Relaxed structures: Ga7PAs4Sb2

In Ga7PAs4Sb2, one As atom in 8 (site 4 of 4) was replaced by N, Si or Ge. All runs used one cell of 28 atoms, in which the atoms and the lattice relaxed.

Ga7PAs4Sb2 (Imm2), relaxed in r2SCAN:
{"group": "Imm2", "cell": {"a": 4.08, "b": 4.08, "c": 40.409}, "sites": [["As", "2b", 0, 0.5, 0.1061], ["As", "2b", 0, 0.5, 0.255], ["As", "2b", 0, 0.5, 0.393], ["As", "2b", 0, 0.5, 0.824], ["Ga", "2a", 0, 0, 0.1407], ["Ga", "2a", 0, 0, 0.2895], ["Ga", "2a", 0, 0, 0.4275], ["Ga", "2a", 0, 0, 0.5714], ["Ga", "2a", 0, 0, 0.7204], ["Ga", "2a", 0, 0, 0.8586], ["Ga", "2a", 0, 0, 0.9919], ["P", "2b", 0, 0.5, 0.9597], ["Sb", "2b", 0, 0.5, 0.5317], ["Sb", "2b", 0, 0.5, 0.6806]]}

Ga7PAs4Sb2 (started in Imm2), relaxed in PBEsol (doubtful: it relaxed to a cell whose proportions differ from the given one's by over 8%):
{"group": "C2", "cell": {"a": 5.756, "b": 40.318, "c": 4.07, "beta": 134.99}, "sites": [["As", "2b", 0, 0.1069, 0.5], ["As", "2b", 0, 0.2451, 0.5], ["As", "2b", 0, 0.394, 0.5], ["As", "2b", 0, 0.6759, 0.5], ["Ga", "2a", 0, 0.0082, 0], ["Ga", "2a", 0, 0.1413, 0], ["Ga", "2a", 0, 0.2796, 0], ["Ga", "2a", 0, 0.4286, 0], ["Ga", "2a", 0, 0.5724, 0], ["Ga", "2a", 0, 0.7104, 0], ["Ga", "2a", 0, 0.8593, 0], ["P", "2b", 0, 0.5403, 0.5], ["Sb", "2b", 0, 0.8195, 0.5], ["Sb", "2b", 0, 0.9684, 0.5]]}

N substituting for As (site 4 of 4) in Ga7PAs4Sb2 (Imm2), 1 in 8, relaxed in r2SCAN:
28
Lattice="4.028 4.0273 0 4.0282 -4.0275 0 2.014 2.0137 -19.7903" pbc="T T T"
Sb 4.028 2.014 -18.751
Sb 8.056 2.014 -18.597
Ga 4.02 0.044 -17.052
Ga 4.036 3.983 -17.052
As 6.042 0 -15.651
As 6.042 4.027 -15.625
Ga 6.027 -1.998 -14.224
Ga 6.058 1.998 -14.224
Sb 4.028 2.014 -12.612
Sb 8.056 2.014 -12.585
Ga 3.984 0.008 -10.972
Ga 4.072 4.019 -10.972
As 6.042 0 -9.638
As 2.014 0 -9.49
Ga 6.04 -1.927 -8.149
Ga 6.044 1.926 -8.149
As 4.028 -2.014 -6.742
As 4.028 2.014 -6.744
Ga 3.757 0 -5.342
Ga 4.299 4.027 -5.342
N 2.014 0 -4.22
As 6.042 0 -4.239
Ga 2.014 1.765 -3.121
Ga 6.042 2.262 -3.121
P 4.028 -2.014 -1.82
P 4.028 2.014 -1.817
Ga 4.116 -0.003 -0.512
Ga 7.968 0.002 -0.512

N substituting for As (site 4 of 4) in Ga7PAs4Sb2 (Imm2), 1 in 8, relaxed in PBEsol (doubtful: it relaxed to a cell whose proportions differ from the given one's by over 8%):
28
Lattice="4.0189 4.0189 0 4.021 -4.021 0 2.0094 2.0094 -19.7431" pbc="T T T"
Sb 4.019 2.009 -18.731
Sb 8.039 2.008 -18.548
Ga 4.009 0.056 -17.019
Ga 4.03 3.962 -17.019
As 6.03 -0.002 -15.624
As 6.029 4.018 -15.588
Ga 6.01 -1.992 -14.194
Ga 6.05 1.988 -14.194
Sb 4.019 2.009 -12.587
Sb 8.039 2.008 -12.548
Ga 3.966 0.011 -10.939
Ga 4.073 4.007 -10.939
As 6.03 -0.002 -9.622
As 2.01 -0.001 -9.448
Ga 6.027 -1.915 -8.12
Ga 6.033 1.912 -8.12
As 4.02 -2.011 -6.713
As 4.019 2.009 -6.718
Ga 3.743 0 -5.316
Ga 4.296 4.018 -5.316
N 2.01 -0.001 -4.204
As 6.03 -0.002 -4.225
Ga 2.01 1.755 -3.117
Ga 6.029 2.263 -3.117
P 4.02 -2.011 -1.824
P 4.019 2.009 -1.82
Ga 4.121 -0.005 -0.526
Ga 7.939 0.001 -0.526

Si substituting for As (site 4 of 4) in Ga7PAs4Sb2 (Imm2), 1 in 8, relaxed in r2SCAN:
28
Lattice="4.0892 4.0892 0 4.0597 -4.0597 0 2.0446 2.0446 -20.2149" pbc="T T T"
Sb 8.156 2.067 -18.951
Sb 4.082 2.052 -18.944
Ga 4.074 0.013 -17.337
Ga 8.15 0.031 -17.337
As 6.112 0.022 -15.929
As 6.126 4.097 -15.928
Ga 2.045 2.044 -14.526
Ga 6.119 2.06 -14.526
Sb 4.082 2.052 -12.908
Sb 8.156 2.067 -12.908
Ga 4.076 0.015 -11.278
Ga 8.148 0.029 -11.278
As 2.037 0.007 -9.897
As 6.112 0.022 -9.891
Ga 2.044 2.042 -8.473
Ga 6.12 2.062 -8.473
As 4.067 -2.022 -7.096
As 4.082 2.052 -7.099
Ga 4.03 0.018 -5.664
Ga 4.134 4.086 -5.664
Si 2.037 0.007 -4.328
As 6.112 0.022 -4.328
Ga 2.047 2 -2.992
Ga 6.116 2.104 -2.992
P 4.067 -2.022 -1.649
P 4.082 2.052 -1.645
Ga 4.071 0.014 -0.377
Ga 4.093 4.09 -0.377

Si substituting for As (site 4 of 4) in Ga7PAs4Sb2 (Imm2), 1 in 8, relaxed in PBEsol (doubtful: it relaxed to a cell whose proportions differ from the given one's by over 8%):
28
Lattice="4.0798 4.0811 0 4.0482 -4.0495 0 2.0399 2.0405 -20.1657" pbc="T T T"
Sb 4.072 2.048 -18.903
Sb 8.136 2.064 -18.911
Ga 4.063 0.013 -17.299
Ga 8.129 0.034 -17.299
As 6.096 0.024 -15.893
As 6.112 4.089 -15.893
Ga 2.04 2.04 -14.494
Ga 6.103 2.057 -14.494
Sb 4.072 2.048 -12.877
Sb 8.136 2.064 -12.877
Ga 4.066 0.016 -11.251
Ga 8.126 0.031 -11.251
As 2.032 0.008 -9.871
As 6.096 0.024 -9.863
Ga 2.039 2.037 -8.45
Ga 6.105 2.06 -8.45
As 4.056 -2.017 -7.071
As 4.072 2.048 -7.075
Ga 4.02 0.019 -5.647
Ga 4.124 4.078 -5.647
Si 2.032 0.008 -4.312
As 6.096 0.024 -4.313
Ga 2.043 1.997 -2.98
Ga 6.101 2.1 -2.98
P 4.056 -2.017 -1.648
P 4.072 2.048 -1.644
Ga 4.059 0.015 -0.382
Ga 4.085 4.082 -0.382

Ge substituting for As (site 4 of 4) in Ga7PAs4Sb2 (Imm2), 1 in 8, relaxed in r2SCAN:
28
Lattice="4.0961 4.0926 0 4.0669 -4.0633 0 2.0481 2.0463 -20.2341" pbc="T T T"
Sb 8.17 2.068 -18.964
Sb 4.089 2.054 -18.949
Ga 4.081 0.011 -17.346
Ga 8.164 0.033 -17.346
As 6.122 0.022 -15.942
As 6.137 4.1 -15.942
Ga 2.049 2.046 -14.539
Ga 6.129 2.062 -14.539
Sb 4.089 2.054 -12.926
Sb 8.17 2.068 -12.926
Ga 4.085 0.015 -11.297
Ga 8.159 0.029 -11.297
As 2.041 0.007 -9.922
As 6.122 0.022 -9.908
Ga 2.047 2.039 -8.495
Ga 6.131 2.069 -8.495
As 4.074 -2.024 -7.117
As 4.089 2.054 -7.122
Ga 4.057 0.018 -5.69
Ga 4.12 4.089 -5.69
Ge 2.041 0.007 -4.332
As 6.122 0.022 -4.331
Ga 2.051 2.021 -2.972
Ga 6.126 2.086 -2.972
P 4.074 -2.024 -1.635
P 4.089 2.054 -1.631
Ga 4.073 0.013 -0.36
Ga 4.105 4.094 -0.36

Ge substituting for As (site 4 of 4) in Ga7PAs4Sb2 (Imm2), 1 in 8, relaxed in PBEsol (doubtful: it relaxed to a cell whose proportions differ from the given one's by over 8%):
28
Lattice="4.0884 4.0834 0 4.057 -4.052 0 2.0442 2.0417 -20.189" pbc="T T T"
Sb 4.081 2.05 -18.911
Sb 8.153 2.065 -18.928
Ga 4.072 0.011 -17.311
Ga 8.146 0.036 -17.311
As 6.109 0.024 -15.909
As 6.125 4.091 -15.91
Ga 2.045 2.041 -14.509
Ga 6.116 2.058 -14.509
Sb 4.081 2.05 -12.898
Sb 8.153 2.065 -12.899
Ga 4.077 0.016 -11.272
Ga 8.141 0.031 -11.272
As 2.036 0.008 -9.899
As 6.109 0.024 -9.883
Ga 2.043 2.033 -8.474
Ga 6.118 2.067 -8.474
As 4.065 -2.018 -7.096
As 4.081 2.05 -7.102
Ga 4.05 0.019 -5.674
Ga 4.111 4.08 -5.674
Ge 2.036 0.008 -4.319
As 6.109 0.024 -4.318
Ga 2.047 2.017 -2.958
Ga 6.114 2.082 -2.958
P 4.065 -2.018 -1.634
P 4.081 2.05 -1.628
Ga 4.063 0.014 -0.363
Ga 4.098 4.085 -0.363
